Relaxed structures: NbMo

Films of NbMo with (110) faces were cut to different thicknesses. Each has the bulk's composition, and bare surfaces. The in-plane lattice was held at the bulk's, and all atoms relaxed.

The (110) surface of NbMo (Pm-3m), 6.8 Å film, relaxed in PBE (GPAW):
6
Lattice="3.2245 0 0 0 4.5601 0 0 0 17.5604" pbc="T T F"
Nb 3.214 2.28 6.543
Mo 1.601 0 6.566
Nb 3.214 0 8.78
Mo 1.601 2.28 8.78
Mo 1.601 0 10.994
Nb 3.214 2.28 11.017

The (110) surface of NbMo (Pm-3m), 9.1 Å film, relaxed in PBE (GPAW):
8
Lattice="3.2245 0 0 0 4.5601 0 0 0 19.8406" pbc="T T F"
Mo 1.601 0 6.576
Nb 3.214 2.28 6.57
Nb 3.214 0 8.773
Mo 1.601 2.28 8.765
Mo 1.601 0 11.076
Nb 3.214 2.28 11.067
Nb 3.214 0 13.271
Mo 1.601 2.28 13.264

The (110) surface of NbMo (Pm-3m), 11.4 Å film, relaxed in PBE (GPAW):
10
Lattice="3.2245 0 0 0 4.5601 0 0 0 22.1208" pbc="T T F"
Mo 1.601 0 6.573
Nb 3.214 2.28 6.558
Nb 3.214 0 8.781
Mo 1.601 2.28 8.763
Mo 1.601 0 11.06
Nb 3.214 2.28 11.06
Nb 3.214 0 13.339
Mo 1.601 2.28 13.358
Mo 1.601 0 15.548
Nb 3.214 2.28 15.563

The (110) surface of NbMo (Pm-3m), 13.7 Å film, relaxed in PBE (GPAW):
12
Lattice="3.2245 0 0 0 4.5601 0 0 0 24.401" pbc="T T F"
Mo 1.601 0 6.573
Nb 3.214 2.28 6.563
Nb 3.214 0 8.779
Mo 1.601 2.28 8.767
Mo 1.601 0 11.065
Nb 3.214 2.28 11.074
Nb 3.214 0 13.327
Mo 1.601 2.28 13.336
Mo 1.601 0 15.634
Nb 3.214 2.28 15.622
Nb 3.214 0 17.838
Mo 1.601 2.28 17.828
